Relaxed structures: WMoO6

One point defect at a time was put into WMoO6: O vacancy (next to 1 Mo); Mo vacancy; W vacancy. The perfect cell has 32 atoms. Its lattice was held, and the atoms relaxed.

A neutral Mo vacancy in WMoO6 (P4mm), 32-atom cell, spin-polarized, relaxed in PBEsol (GPAW):
{"group": "I4mm", "cell": {"a": 10.567, "c": 7.975}, "sites": [["Mo", "2a", 0, 0, 0.5428], ["Mo", "4b", 0, 0.5, 0.0433], ["O", "2a", 0, 0, 0.1432], ["O", "2a", 0, 0, 0.7511], ["O", "4b", 0, 0.5, 0.2563], ["O", "8c", 0.1226, 0.1226, 0.4839], ["O", "8c", 0.1294, 0.1294, 0.0257], ["O", "8c", 0.2379, 0.2379, 0.7472], ["O", "16e", 0.1222, 0.3745, 0.5029], ["W", "8c", 0.2441, 0.2441, 0.9686]]}

A neutral W vacancy in WMoO6 (P4mm), 32-atom cell, spin-polarized, relaxed in PBEsol (GPAW):
{"group": "I4mm", "cell": {"a": 10.567, "c": 7.975}, "sites": [["Mo", "8c", 0.2362, 0.2362, 0.285], ["O", "2a", 0, 0, 0.0205], ["O", "2a", 0, 0, 0.5094], ["O", "4b", 0, 0.5, 0.4917], ["O", "8c", 0.1232, 0.1232, 0.7814], ["O", "8c", 0.1278, 0.1278, 0.2188], ["O", "8c", 0.2295, 0.2295, 0.502], ["O", "16e", 0.1235, 0.374, 0.7474], ["W", "2a", 0, 0, 0.7228], ["W", "4b", 0, 0.5, 0.2109]]}
